Relaxed structures: Zr3Pt2AuAl3

Films of Zr3Pt2AuAl3 with (10-10) faces were cut to different thicknesses. Each has the bulk's composition, and bare surfaces. Indices refer to the conventional cell of the ordered crystal (P-62m). The in-plane lattice was held at the bulk's, and all atoms relaxed.

Zr3Pt2AuAl3 (P-62m), relaxed in PBEsol (our DFT code):
{"group": "P-62m", "cell": {"a": 6.818, "c": 3.964}, "sites": [["Al", "3f", 0, 0.7453, 0], ["Au", "1b", 0, 0, 0.5], ["Pt", "2c", "1/3", "2/3", 0], ["Zr", "3g", 0, 0.4192, 0.5]]}

Zr3Pt2AuAl3 (P-62m), relaxed in SOGGA (VASP):
{"group": "P-62m", "cell": {"a": 6.802, "c": 3.955}, "sites": [["Al", "3g", 0, 0.7461, 0.5], ["Au", "1a", 0, 0, 0], ["Pt", "2d", "1/3", "2/3", 0.5], ["Zr", "3f", 0, 0.4196, 0]]}

Zr3Pt2AuAl3 (P-62m), relaxed in r2SCAN+SOC (our DFT code):
{"group": "P-62m", "cell": {"a": 6.837, "c": 3.996}, "sites": [["Al", "3g", 0, 0.7462, 0.5], ["Au", "1a", 0, 0, 0], ["Pt", "2d", "1/3", "2/3", 0.5], ["Zr", "3f", 0, 0.4192, 0]]}

The (10-10) surface of Zr3Pt2AuAl3 (P-62m), 5.9 Å film, relaxed in r2SCAN (our DFT code):
9
Lattice="6.8367 0 0 0 4.0105 0 0 0 17.9479" pbc="T T F"
Zr 1.909 0 6.686
Pt 0.041 2.005 7.198
Al 4.283 2.005 7.305
Au 3.446 0 8.974
Zr 6.207 0 8.974
Al 1.809 2.005 8.974
Al 4.283 2.005 10.643
Pt 0.041 2.005 10.749
Zr 1.909 0 11.262

The (10-10) surface of Zr3Pt2AuAl3 (P-62m), 5.9 Å film, relaxed in PBEsol (our DFT code):
9
Lattice="6.8186 0 0 0 3.9626 0 0 0 17.9479" pbc="T T F"
Zr 1.899 0 6.708
Pt 0.035 1.981 7.189
Al 4.273 1.981 7.288
Au 3.454 0 8.974
Zr 6.203 0 8.974
Al 1.794 1.981 8.974
Al 4.273 1.981 10.66
Pt 0.035 1.981 10.759
Zr 1.899 0 11.24

The (10-10) surface of Zr3Pt2AuAl3 (P-62m), 5.9 Å film, relaxed in SOGGA (VASP):
9
Lattice="6.7997 0 0 0 3.9569 0 0 0 17.9479" pbc="T T F"
Zr 1.892 0 6.71
Pt 0.037 1.978 7.189
Al 4.261 1.978 7.309
Au 3.441 0 8.974
Zr 6.189 0 8.974
Al 1.789 1.978 8.974
Al 4.261 1.978 10.638
Pt 0.037 1.978 10.759
Zr 1.892 0 11.238

The (10-10) surface of Zr3Pt2AuAl3 (P-62m), 5.9 Å film, relaxed in r2SCAN+SOC (our DFT code):
9
Lattice="6.8371 0 0 0 3.9969 0 0 0 17.9479" pbc="T T F"
Zr 1.907 0 6.684
Pt 0.046 1.998 7.194
Al 4.288 1.998 7.315
Au 3.439 0 8.974
Zr 6.202 0 8.974
Al 1.805 1.998 8.974
Al 4.288 1.998 10.633
Pt 0.046 1.998 10.754
Zr 1.907 0 11.264

The (10-10) surface of Zr3Pt2AuAl3 (P-62m), 11.8 Å film, relaxed in r2SCAN (our DFT code):
18
Lattice="6.8367 0 0 0 4.0105 0 0 0 23.8556" pbc="T T F"
Zr 1.936 0 6.703
Pt 0.074 2.005 7.168
Al 4.287 2.005 7.318
Au 3.438 0 9.014
Zr 6.242 0 8.953
Al 1.74 2.005 9.051
Al 4.263 2.005 10.493
Pt 6.816 2.005 10.896
Zr 1.97 0 11.482
Zr 5.388 0 12.374
Pt 3.397 2.005 12.959
Al 0.845 2.005 13.363
Au 0.019 0 14.842
Al 5.159 2.005 14.804
Zr 2.823 0 14.903
Al 0.869 2.005 16.538
Pt 3.492 2.005 16.688
Zr 5.354 0 17.152

The (10-10) surface of Zr3Pt2AuAl3 (P-62m), 11.8 Å film, relaxed in PBEsol (our DFT code):
18
Lattice="6.8186 0 0 0 3.9626 0 0 0 23.8556" pbc="T T F"
Zr 1.909 0 6.723
Pt 0.06 1.981 7.163
Al 4.272 1.981 7.309
Au 3.435 0 9.015
Zr 6.228 0 8.952
Al 1.727 1.981 9.053
Al 4.265 1.981 10.495
Pt 6.808 1.981 10.909
Zr 1.981 0 11.478
Zr 5.391 0 12.378
Pt 3.398 1.981 12.946
Al 0.856 1.981 13.361
Au 0.026 0 14.841
Al 5.136 1.981 14.803
Zr 2.818 0 14.904
Al 0.863 1.981 16.547
Pt 3.469 1.981 16.693
Zr 5.318 0 17.133

The (10-10) surface of Zr3Pt2AuAl3 (P-62m), 11.8 Å film, relaxed in SOGGA (VASP):
18
Lattice="6.7997 0 0 0 3.9569 0 0 0 23.8556" pbc="T T F"
Zr 1.903 0 6.733
Pt 0.059 1.978 7.169
Al 4.259 1.978 7.342
Au 3.424 0 9.024
Zr 6.214 0 8.96
Al 1.724 1.978 9.057
Al 4.252 1.978 10.492
Pt 6.79 1.978 10.914
Zr 1.972 0 11.481
Zr 5.372 0 12.374
Pt 3.39 1.978 12.942
Al 0.853 1.978 13.363
Au 0.024 0 14.831
Al 5.124 1.978 14.798
Zr 2.814 0 14.896
Al 0.859 1.978 16.514
Pt 3.459 1.978 16.687
Zr 5.303 0 17.123

The (10-10) surface of Zr3Pt2AuAl3 (P-62m), 11.8 Å film, relaxed in r2SCAN+SOC (our DFT code):
18
Lattice="6.8371 0 0 0 3.9969 0 0 0 23.8556" pbc="T T F"
Zr 1.93 0 6.7
Pt 0.072 1.998 7.166
Al 4.291 1.998 7.319
Au 3.437 0 9.009
Zr 6.239 0 8.953
Al 1.739 1.998 9.047
Al 4.266 1.998 10.489
Pt 6.818 1.998 10.901
Zr 1.975 0 11.476
Zr 5.393 0 12.379
Pt 3.4 1.998 12.954
Al 0.847 1.998 13.367
Au 0.018 0 14.846
Al 5.158 1.998 14.809
Zr 2.821 0 14.903
Al 0.872 1.998 16.537
Pt 3.491 1.998 16.69
Zr 5.348 0 17.155

The (10-10) surface of Zr3Pt2AuAl3 (P-62m), 17.7 Å film, relaxed in r2SCAN (our DFT code):
27
Lattice="6.8367 0 0 0 4.0105 0 0 0 29.7633" pbc="T T F"
Zr 1.936 0 6.699
Pt 0.074 2.005 7.162
Al 4.291 2.005 7.316
Au 3.446 0 9.004
Zr 6.253 0 8.958
Al 1.744 2.005 9.046
Al 4.283 2.005 10.48
Pt 6.826 2.005 10.907
Zr 1.985 0 11.469
Zr 5.386 0 12.386
Pt 3.4 2.005 12.934
Al 0.836 2.005 13.367
Zr 2.861 0 14.882
Au 6.83 0 14.882
Al 5.101 2.005 14.882
Al 0.836 2.005 16.397
Pt 3.4 2.005 16.829
Zr 5.386 0 17.377
Zr 1.985 0 18.295
Pt 6.826 2.005 18.856
Al 4.283 2.005 19.284
Al 1.744 2.005 20.718
Au 3.446 0 20.76
Zr 6.253 0 20.806
Al 4.291 2.005 22.448
Pt 0.074 2.005 22.601
Zr 1.936 0 23.064

The (10-10) surface of Zr3Pt2AuAl3 (P-62m), 17.7 Å film, relaxed in PBEsol (our DFT code):
27
Lattice="6.8186 0 0 0 3.9626 0 0 0 29.7633" pbc="T T F"
Zr 1.909 0 6.724
Pt 0.061 1.981 7.167
Al 4.276 1.981 7.315
Au 3.439 0 9.013
Zr 6.235 0 8.964
Al 1.728 1.981 9.056
Al 4.279 1.981 10.491
Pt 6.814 1.981 10.926
Zr 1.993 0 11.469
Zr 5.379 0 12.396
Pt 3.398 1.981 12.933
Al 0.845 1.981 13.369
Zr 2.852 0 14.882
Au 6.815 0 14.882
Al 5.084 1.981 14.882
Al 0.845 1.981 16.395
Pt 3.398 1.981 16.831
Zr 5.379 0 17.367
Zr 1.993 0 18.295
Pt 6.814 1.981 18.837
Al 4.279 1.981 19.273
Al 1.728 1.981 20.707
Au 3.439 0 20.75
Zr 6.235 0 20.8
Al 4.276 1.981 22.449
Pt 0.061 1.981 22.596
Zr 1.909 0 23.04

The (10-10) surface of Zr3Pt2AuAl3 (P-62m), 17.7 Å film, relaxed in SOGGA (VASP):
27
Lattice="6.7997 0 0 0 3.9569 0 0 0 29.7633" pbc="T T F"
Zr 1.905 0 6.742
Pt 0.061 1.978 7.18
Al 4.264 1.978 7.354
Au 3.428 0 9.03
Zr 6.222 0 8.979
Al 1.726 1.978 9.068
Al 4.266 1.978 10.497
Pt 6.796 1.978 10.937
Zr 1.983 0 11.48
Zr 5.362 0 12.4
Pt 3.388 1.978 12.937
Al 0.84 1.978 13.378
Zr 2.847 0 14.882
Au 6.795 0 14.882
Al 5.074 1.978 14.882
Al 0.84 1.978 16.385
Pt 3.388 1.978 16.827
Zr 5.362 0 17.364
Zr 1.983 0 18.283
Pt 6.796 1.978 18.826
Al 4.266 1.978 19.266
Au 3.428 0 20.733
Al 1.726 1.978 20.695
Zr 6.222 0 20.785
Al 4.264 1.978 22.41
Pt 0.061 1.978 22.583
Zr 1.905 0 23.022

The (10-10) surface of Zr3Pt2AuAl3 (P-62m), 17.7 Å film, relaxed in r2SCAN+SOC (our DFT code):
27
Lattice="6.8371 0 0 0 3.9969 0 0 0 29.7633" pbc="T T F"
Zr 1.932 0 6.692
Pt 0.076 1.998 7.159
Al 4.297 1.998 7.317
Au 3.442 0 9
Zr 6.248 0 8.952
Al 1.742 1.998 9.04
Al 4.284 1.998 10.474
Pt 6.829 1.998 10.913
Zr 1.99 0 11.459
Zr 5.387 0 12.389
Pt 3.402 1.998 12.928
Al 0.839 1.998 13.37
Zr 2.855 0 14.882
Au 6.828 0 14.882
Al 5.098 1.998 14.882
Al 0.839 1.998 16.394
Pt 3.402 1.998 16.835
Zr 5.387 0 17.375
Zr 1.99 0 18.304
Pt 6.829 1.998 18.851
Al 4.284 1.998 19.289
Al 1.742 1.998 20.723
Au 3.442 0 20.764
Zr 6.248 0 20.811
Al 4.297 1.998 22.447
Pt 0.076 1.998 22.604
Zr 1.932 0 23.071
